Trigonal CaFe6Bi2 from first principles

The starting structure is that of CaAu6Bi2 (P3m1), with Au replaced by Fe.

VASP relaxed the atoms and the lattice in PBE, with PBE PAW potentials (Ca_pv, Fe_pv, Bi), a 520 eV cutoff, Gaussian smearing of 0.1 eV and 6×6×2 k-points along the computed cell's own vectors. The spins are collinear and spin–orbit coupling is left out, so no moment has an orbital part. An atom's moment is the part within a sphere round it, so the atoms' moments needn't add up to the cell's. In a test, such moments on V to Ni lay typically 0.2 to 0.4 μB from measured ordered moments. In a test, a search of spin orders like the one below ended with antiparallel spins for three in four known antiferromagnets, and with parallel ones for seven in eight ferromagnets.

Computing times, on virtual CPUs of a shared server
Method | k-points | Work | Runs | Total CPU time
PBE (VASP) | 6×6×2 | 1 cell of 18 atoms, relaxed | 5 | 4.1 h
A total includes any relaxation, mostly from another method's geometry, and further runs for band edges, spin states, other properties or references, whose cells and meshes can differ.

The PBE formation energy is against the pure elements, each relaxed by the same method, and has no fitted corrections. In a test on known compounds, such values lay typically 0.05 eV per atom from measured enthalpies, and over 0.18 in one case of ten.

Net spin moment of the 18-atom cell: PBE gives 31.12 μB
Formation energy: PBE gives 0.273 eV/atom
Volume: PBE gives 16.78 Å³ per atom

In PBE the state given has parallel spins, and no gap or one of under 0.1 eV. Its spins started with sizes of 3 μB on Fe. The crystal was first relaxed from a start with parallel spins, and two other patterns of signs were then tried at that geometry. The first state is the one given. The nearest other had antiparallel spins that don't cancel, with a net moment of 10.52 μB for this cell, and lay 9 meV per atom of Fe above it. So small a difference leaves the true order open. The relaxation kept the symmetry of the atoms and their starting spins. Any distortions of under 0.02 Å were then averaged out.

As the formation energy is positive, the crystal is unstable against its elements in this method.

The crystal is trigonal (P3m1). Its 18-atom cell in JSON:
{"lattice_angstrom": [[5.2186, 0.0, 0.0], [-2.6093, 4.5194, 0.0], [0.0, 0.0, 12.8036]], "species": ["Ca", "Ca", "Fe", "Fe", "Fe", "Fe", "Fe", "Fe", "Fe", "Fe", "Fe", "Fe", "Fe", "Fe", "Bi", "Bi", "Bi", "Bi"], "fractional": [[0.0, 0.0, 0.5866], [0.6667, 0.3333, 0.9168], [0.8331, 0.1669, 0.1272], [0.4983, 0.5017, 0.4578], [0.1637, 0.8363, 0.791], [0.8331, 0.6661, 0.1272], [0.4983, 0.9966, 0.4578], [0.1637, 0.3274, 0.791], [0.6667, 0.3333, 0.2924], [0.3333, 0.6667, 0.6224], [0.0, 0.0, 0.9565], [0.3339, 0.1669, 0.1272], [0.0034, 0.5017, 0.4578], [0.6726, 0.8363, 0.791], [0.6667, 0.3333, 0.6656], [0.3333, 0.6667, 0.9898], [0.0, 0.0, 0.3447], [0.3333, 0.6667, 0.2472]]}

Spin moments in μB, in the same order of atoms:
PBE: −0.20 −0.20 2.72 2.62 2.58 2.72 2.62 2.58 2.72 2.61 2.60 2.72 2.62 2.58 −0.04 −0.05 −0.06 −0.12